Relaxed structures: NbMo3S5Se3

One point defect at a time was put into NbMo3S5Se3: Se-on-S antisite (site 3 of 5); Se vacancy (site 1 of 3). The perfect cell has 36 atoms. Its lattice was held, and the atoms relaxed.

NbMo3S5Se3 (P3m1), relaxed in PBE+D3(BJ) (VASP):
{"group": "P3m1", "cell": {"a": 3.235, "c": 24.348}, "sites": [["Mo", "1a", 0, 0, 0.3799], ["Mo", "1c", "2/3", "1/3", 0.1279], ["Mo", "1c", "2/3", "1/3", 0.6205], ["Nb", "1a", 0, 0, 0.8743], ["S", "1a", 0, 0, 0.1901], ["S", "1a", 0, 0, 0.5584], ["S", "1c", "2/3", "1/3", 0.4421], ["S", "1c", "2/3", "1/3", 0.8091], ["S", "1c", "2/3", "1/3", 0.9395], ["Se", "1a", 0, 0, 0.0577], ["Se", "1a", 0, 0, 0.6906], ["Se", "1c", "2/3", "1/3", 0.3099]]}

A neutral Se-on-S antisite (site 3 of 5) in NbMo3S5Se3 (P3m1), 36-atom cell, relaxed in PBE+D3(BJ) (VASP):
{"group": "P31m", "cell": {"a": 5.604, "c": 24.348}, "sites": [["Mo", "1a", 0, 0, 0.129], ["Mo", "1a", 0, 0, 0.6198], ["Mo", "2b", "1/3", "2/3", 0.1293], ["Mo", "2b", "1/3", "2/3", 0.6199], ["Mo", "3c", 0, 0.6667, 0.3803], ["Nb", "3c", 0, 0.6638, 0.8722], ["S", "1a", 0, 0, 0.4425], ["S", "1a", 0, 0, 0.8083], ["S", "2b", "1/3", "2/3", 0.4425], ["S", "2b", "1/3", "2/3", 0.8069], ["S", "2b", "1/3", "2/3", 0.9376], ["S", "3c", 0, 0.6666, 0.5578], ["S", "3c", 0, 0.667, 0.1915], ["Se", "1a", 0, 0, 0.3103], ["Se", "1a", 0, 0, 0.9443], ["Se", "2b", "1/3", "2/3", 0.3103], ["Se", "3c", 0, 0.6656, 0.0591], ["Se", "3c", 0, 0.6669, 0.69]]}

A neutral Se vacancy (site 1 of 3) in NbMo3S5Se3 (P3m1), 36-atom cell, relaxed in PBE+D3(BJ) (VASP):
{"group": "P31m", "cell": {"a": 5.604, "c": 24.348}, "sites": [["Mo", "1a", 0, 0, 0.3801], ["Mo", "2b", "1/3", "2/3", 0.3802], ["Mo", "3c", 0, 0.3333, 0.1274], ["Mo", "3c", 0, 0.3337, 0.6211], ["Nb", "1a", 0, 0, 0.8735], ["Nb", "2b", "1/3", "2/3", 0.8739], ["S", "1a", 0, 0, 0.1897], ["S", "1a", 0, 0, 0.5613], ["S", "2b", "1/3", "2/3", 0.1897], ["S", "2b", "1/3", "2/3", 0.5587], ["S", "3c", 0, 0.3329, 0.4424], ["S", "3c", 0, 0.3331, 0.9389], ["S", "3c", 0, 0.3336, 0.8085], ["Se", "1a", 0, 0, 0.0573], ["Se", "2b", "1/3", "2/3", 0.0573], ["Se", "2b", "1/3", "2/3", 0.6915], ["Se", "3c", 0, 0.3335, 0.31]]}
